Computed properties of Ag2SnSTe2 (Cmc21)

Ag2SnSTe2 was derived from Ag2GeSTe2 (Cmc21) by replacing Ge by Sn.

How was it computed?
The geometry is from r2SCAN (our DFT code, 500 eV cutoff) under symmetry constraints. Single-point runs followed with the hybrid HSE06 (our DFT code).

Computing times, on virtual CPUs of a shared AMD EPYC server
Method | k-points | One run
r2SCAN (our DFT code) | 5×5×5 | 4.4 min on 1 CPU
SCAN+rVV10 (VASP) | 5×5×5 | not given
MS2 (VASP) | 5×5×5 | not given
HISS (our DFT code) | 3×3×3 | 2.1 min on 2 CPUs
HSE06 (our DFT code) | 3×3×3 | 2 min on 2 CPUs
One run is the wall time to compute the 12-atom cell from scratch, at fixed geometry with those k-points, plus any analysis of its bands, orbitals and charges, which differs between methods.

Spin-orbit coupling is left out of the properties listed below, though the crystal holds Te. The formation energy's elemental references include the S8 molecule. For the thermal conductivity, force constants were fitted to randomly displaced supercells, with k-meshes of their own, for the phonons' Boltzmann equation with three-phonon, four-phonon and isotope scattering. The crystal is perfect, ordered and at its 0 K volume, and conduction and scattering by electrons are left out. With r2SCAN or PBEsol, half of about 90 measured crystals came within a fifth and nine in ten within a factor of 2, not counting the softest and most anharmonic, for which no value is given. Heat that tunnels between modes is added, by Wigner's formula. Where a gap was too narrow for Born charges, long-range dipole forces are left out, which in tests changed a value by up to about 10%. A random alloy can conduct several times less than an ordered one, and tens of times less if its masses differ widely. A learned potential lacks long-range dipole forces, and is typically 10 to 25% from DFT.

Where are the atoms?
data_Ag2SnSTe2
_symmetry_space_group_name_H-M 'Cmc21'
_symmetry_Int_Tables_number 36
_cell_length_a 13.446
_cell_length_b 7.564
_cell_length_c 7.124
_cell_angle_alpha 90
_cell_angle_beta 90
_cell_angle_gamma 90
loop_
_atom_site_label
_atom_site_fract_x
_atom_site_fract_y
_atom_site_fract_z
S1 0 0.3504 0.1342
Sn1 0 0.3437 0.4948
Ag1 0.3536 0.3253 0.4985
Te1 0.3319 0.3235 0.1118

What does the calculation predict?
Method | Band gap (eV) | Formation energy (eV/atom) | Volume per atom (Å³) | Mean lattice thermal conductivity at 300 K (W/(m K))
r2SCAN | 0.17 | −0.197 | 30.19 | 0.713
HSE06 | 0.57 | n/a | n/a | n/a

The hybrid HISS in our DFT code disagrees on the band gap, giving 0.87 eV. Local-orbital LDA in the program SIESTA disagrees on the formation energy, giving −0.056 eV/atom.

What is known of its stability?
At 0 K, r2SCAN finds no imaginary vibration at the zone centre.